Al7InB2N4As6 (Pm)

This crystal was built from In4BP2As3 (R3m; itself made from InAs by substitution) by replacing P by N, then replacing 87.5% of the In by Al in an ordered pattern.

How was it computed?
PBEsol: plane-wave DFT (VASP), gave the structure
HSE06: hybrid DFT (VASP), at the PBEsol geometry
SevenNet-0: machine-learned potential, relaxed for itself

Computing times, on virtual CPUs of a shared Intel Xeon server
Method | k-points | One run
PBEsol (VASP) | 8×5×2 | 3.6 min on 2 CPUs
r2SCAN (VASP) | 8×5×2 | 8 min on 2 CPUs
TM (VASP) | 8×5×2 | 59 min on 2 CPUs
HSE06 (VASP) | 10×6×2 | 44 min on 16 CPUs
SevenNet-0 | n/a | under 1 s on 1 CPU
One run is the wall time to compute the 20-atom cell from scratch, at fixed geometry with those k-points, plus any analysis of its bands, orbitals and charges, which differs between methods. HSE06 (VASP) takes its exact exchange from every second k-point along each axis.

An atom moved by 1.3 Å as the cell relaxed, so its bonds may not be those that it was built with. HSE06 tends to make a metal's bands too wide and its moments too large, so a GGA is often nearer to measurement. The density of states is a broadened average over interpolated bands, and can be 20% or more from the value at the Fermi level itself.

Where are the atoms?
The crystal is monoclinic (Pm). Its primitive cell in POSCAR format:
Al7InB2N4As6
1.0
-1.6294 -2.8222 0
-4.9533 2.8598 -0.2363
1.1338 -0.6546 -16.6971
B N As Al In
2 4 6 7 1
Direct
0 0.1075 0.1308
0.5 0.6036 0.1193
0 0.1014 0.0408
0.5 0.5928 0.0272
0 0.1509 0.5738
0.5 0.6437 0.5886
0.5 0.976 0.88
0 0.5007 0.798
0 0.7917 0.4098
0.5 0.2971 0.402
0.5 0.9372 0.1765
0 0.4482 0.1727
0.5 0.2492 0.9988
0 0.7798 0.9875
0.5 0.687 0.706
0 0.8184 0.565
0.5 0.3107 0.5588
0.5 0.9463 0.3222
0 0.4643 0.3174
0 0.0935 0.7246

What does the calculation predict?
Property | PBEsol | HSE06 | SevenNet-0
Formation energy (eV/atom) | −0.360 | n/a | −0.381
Volume per atom (Å³) | 15.61 | n/a | 16.38
Bulk modulus (GPa) | n/a | n/a | 44
Density of states within 0.4 eV of E_F (states/eV per atom) | 0.19 | 0.12 | n/a

It has no band gap in PBEsol, and the states at the Fermi level are mainly As p. It has none in HSE06 either.

What is known of its stability?
At 0 K, SevenNet-0 finds it unstable, with imaginary vibration in a supercell of 40 atoms (down to 75i cm⁻¹).